Relaxed structures: AgAuS

Films of AgAuS with (100) faces were cut to different thicknesses. Each has the bulk's composition, and bare surfaces. The in-plane lattice was held at the bulk's, and all atoms relaxed.

The (100) surface of AgAuS (Cmcm), 4.5 Å film, relaxed in PBEsol (VASP):
12
Lattice="7.1706 0 0 0 7.462 0 0 0 15.2304" pbc="T T F"
Ag 3.585 0.229 5.752
Ag 3.585 3.96 5.752
S 2.186 2.094 6.089
S 4.984 5.825 6.089
Au 0.343 2.094 7.481
Au 6.828 5.825 7.481
Au 3.928 2.094 7.75
Au 3.243 5.825 7.75
S 5.772 2.094 9.141
S 1.399 5.825 9.141
Ag 0 0.229 9.478
Ag 0 3.96 9.478

The (100) surface of AgAuS (Cmcm), 6.7 Å film, relaxed in PBEsol (VASP):
18
Lattice="7.1706 0 0 0 7.462 0 0 0 17.4609" pbc="T T F"
S 2.204 2.094 6.275
S 4.967 5.825 6.275
Ag 3.585 0.229 6.923
Au 7.116 2.094 6.86
Ag 3.585 3.96 6.923
Au 0.055 5.825 6.86
Ag 0 0.229 8.73
Au 2.343 2.094 8.73
S 5.468 2.094 8.73
Ag 0 3.96 8.73
S 1.702 5.825 8.73
Au 4.828 5.825 8.73
Ag 3.585 0.229 10.538
Ag 3.585 3.96 10.538
Au 7.116 2.094 10.601
Au 0.055 5.825 10.601
S 2.204 2.094 11.186
S 4.967 5.825 11.186

The (100) surface of AgAuS (Cmcm), 8.9 Å film, relaxed in PBEsol (VASP):
24
Lattice="7.1706 0 0 0 7.462 0 0 0 19.6913" pbc="T T F"
S 2.195 2.094 6.517
S 4.975 5.825 6.517
Au 7.158 2.094 7.181
Au 0.012 5.825 7.181
Ag 3.585 0.229 7.258
Ag 3.585 3.96 7.258
S 5.196 2.094 8.362
S 1.974 5.825 8.362
Au 2.104 2.094 8.989
Au 5.067 5.825 8.989
Ag 0 0.229 9.312
Ag 0 3.96 9.312
Ag 3.585 0.229 10.379
Ag 3.585 3.96 10.379
Au 5.689 2.094 10.702
Au 1.481 5.825 10.702
S 1.611 2.094 11.329
S 5.559 5.825 11.329
Ag 0 0.229 12.434
Ag 0 3.96 12.434
Au 3.573 2.094 12.51
Au 3.598 5.825 12.51
S 5.781 2.094 13.174
S 1.39 5.825 13.174
